PbZrS3 (P63/mmc)

PbZrS3 was modelled from BaZrSe3 (P63/mmc) by replacing Se by S, then replacing Ba by Pb.

We optimised the atoms and lattice with plane-wave PBE in Quantum ESPRESSO, keeping the symmetry. For comparison we relaxed it with the machine-learned potential SevenNet-l3i5 and PBEsol (GPAW).

Computing times, on virtual CPUs of a shared server
Method | k-points | One run
PBE (Quantum ESPRESSO) | 5×5×4 | 4.2 min on 2 CPUs
PBEsol (GPAW) | 5×5×4 | not given
SevenNet-l3i5 | n/a | under 1 s on 1 CPU
One run is the wall time to compute the 10-atom cell from scratch, at fixed geometry with those k-points, plus any analysis of its bands, orbitals and charges, which differs between methods.

A machine-learned potential finds that this structure, once disturbed, distorts and gains at least 161 meV per atom. The formation energy's elemental references include the S8 molecule.

data_PbZrS3
_symmetry_space_group_name_H-M 'P63/mmc'
_symmetry_Int_Tables_number 194
_cell_length_a 6.717
_cell_length_b 6.717
_cell_length_c 6.248
_cell_angle_alpha 90
_cell_angle_beta 90
_cell_angle_gamma 120
loop_
_atom_site_label
_atom_site_fract_x
_atom_site_fract_y
_atom_site_fract_z
S1 0.1737 0.3473 0.25
Zr1 0 0 0
Pb1 0.6667 0.3333 0.25

Method | Formation energy (eV/atom) | Volume per atom (Å³)
PBE | −0.909 | 24.41
SevenNet-l3i5 | −0.927 | 24.50
PBEsol | −0.932 | 22.94

It has no band gap in PBE.

At 0 K, SevenNet-l3i5 finds it unstable, with imaginary vibration at the zone centre (down to 133i cm⁻¹).